Relaxed structures: PbSiGe2

Biaxial strain was applied to PbSiGe2 in the (0001) plane. Positive strain is tensile. The atoms and the rest of the lattice relaxed, so that the only stress is the imposed one.

PbSiGe2 (P3m1), +1% biaxial strain in the (0001) plane, relaxed in PBEsol (VASP):
{"group": "P3m1", "cell": {"a": 4.182, "c": 13.879}, "sites": [["Ge", "1a", 0, 0, 0.5503], ["Ge", "1c", "2/3", "1/3", 0.2739], ["Ge", "1c", "2/3", "1/3", 0.7744], ["Ge", "1c", "2/3", "1/3", 0.952], ["Pb", "1a", 0, 0, 0.0309], ["Pb", "1c", "2/3", "1/3", 0.4712], ["Si", "1a", 0, 0, 0.2241], ["Si", "1a", 0, 0, 0.7232]]}

PbSiGe2 (P3m1), +2% biaxial strain in the (0001) plane, relaxed in PBEsol (VASP):
{"group": "P3m1", "cell": {"a": 4.224, "c": 13.809}, "sites": [["Ge", "1a", 0, 0, 0.5494], ["Ge", "1c", "2/3", "1/3", 0.2734], ["Ge", "1c", "2/3", "1/3", 0.7742], ["Ge", "1c", "2/3", "1/3", 0.9529], ["Pb", "1a", 0, 0, 0.0302], ["Pb", "1c", "2/3", "1/3", 0.4718], ["Si", "1a", 0, 0, 0.2246], ["Si", "1a", 0, 0, 0.7235]]}

PbSiGe2 (P3m1), +3% biaxial strain in the (0001) plane, relaxed in PBEsol (VASP):
{"group": "P3m1", "cell": {"a": 4.265, "c": 13.735}, "sites": [["Ge", "1a", 0, 0, 0.5486], ["Ge", "1c", "2/3", "1/3", 0.2727], ["Ge", "1c", "2/3", "1/3", 0.7739], ["Ge", "1c", "2/3", "1/3", 0.9538], ["Pb", "1a", 0, 0, 0.0296], ["Pb", "1c", "2/3", "1/3", 0.4724], ["Si", "1a", 0, 0, 0.2253], ["Si", "1a", 0, 0, 0.7238]]}

PbSiGe2 (P3m1), +3% biaxial strain in the (0001) plane, other dimensions held, relaxed in PBEsol (VASP):
{"group": "P3m1", "cell": {"a": 4.265, "c": 13.943}, "sites": [["Ge", "1a", 0, 0, 0.5495], ["Ge", "1c", "2/3", "1/3", 0.2736], ["Ge", "1c", "2/3", "1/3", 0.7744], ["Ge", "1c", "2/3", "1/3", 0.9529], ["Pb", "1a", 0, 0, 0.0297], ["Pb", "1c", "2/3", "1/3", 0.4724], ["Si", "1a", 0, 0, 0.2243], ["Si", "1a", 0, 0, 0.7232]]}
